V6Ga2Si3 (Ibam)

The starting structure is that of V6Si5 (Ibam), with the Si on one of its sites replaced by Ga.

VASP relaxed the atoms and the lattice in PBE, with PBE PAW potentials (Si, V_pv, Ga_d), a 520 eV cutoff, Gaussian smearing of 0.1 eV and 6×6×6 k-points along the computed cell's own vectors. The spins are collinear and spin–orbit coupling is left out, so no moment has an orbital part. An atom's moment is the part within a sphere round it, so the atoms' moments needn't add up to the cell's.

Computing times, on virtual CPUs of a shared Intel Xeon server
Method | k-points | Work | Runs | Total CPU time
PBE (VASP) | 6×6×6 | 1 cell of 22 atoms, relaxed | 5 | 12 h
A total includes any relaxation, mostly from another method's geometry, and further runs for band edges, spin states, other properties or references, whose cells and meshes can differ.

The PBE formation energy is against the pure elements, each relaxed by the same method, and has no fitted corrections. In a test on known compounds, such values lay typically 0.05 eV per atom from measured enthalpies, and over 0.18 in one case of ten. It doesn't show whether the crystal is stable against other compounds.

Property | Method and value
Net spin moment of the 22-atom cell | PBE gives 0.00 μB
Formation energy | PBE gives −0.389 eV/atom
Volume | PBE gives 13.63 Å³ per atom

In PBE the state given has no atom with a moment of 0.1 μB or more, and no gap or one of under 0.1 eV. Its spins started with sizes of 2.5 μB on V. The crystal was first relaxed from a start with parallel spins, and two other patterns of signs were then tried at that geometry. Both ended with much the same moments as the first. An order that wasn't tried may lie lower. The relaxation kept the symmetry of the atoms and their starting spins. Any distortions of under 0.02 Å were then averaged out.

The crystal is orthorhombic (Ibam). Its 22-atom cell in POSCAR format:
V6Ga2Si3
1.0
0 0 4.8748
7.5734 0 0
-3.7867 8.125 2.4374
Si V Ga
6 12 4
Direct
0.25 0 0
0.75 0 0
0.4371 0.4725 0.1259
0.5629 0.5275 0.8741
0.0629 0.3466 0.8741
0.9371 0.6534 0.1259
0.9341 0.3159 0.6318
0.5659 0.6841 0.3682
0.0659 0.6841 0.3682
0.4341 0.3159 0.6318
0.3649 0.2467 0.2702
0.6351 0.7533 0.7298
0.1351 0.9766 0.7298
0.8649 0.0234 0.2702
0.0639 0.683 0.8722
0.9361 0.317 0.1278
0.4361 0.8108 0.1278
0.5639 0.1892 0.8722
0.2151 0.5848 0.5698
0.7849 0.4152 0.4302
0.2849 0.0151 0.4302
0.7151 0.9849 0.5698

Spin moments in μB, in the same order of atoms:
PBE: 0.00 0.00 0.00 0.00 0.00 0.00 0.00 0.00 0.00 0.00 0.00 0.00 0.00 0.00 0.00 0.00 0.00 0.00 0.00 0.00 0.00 0.00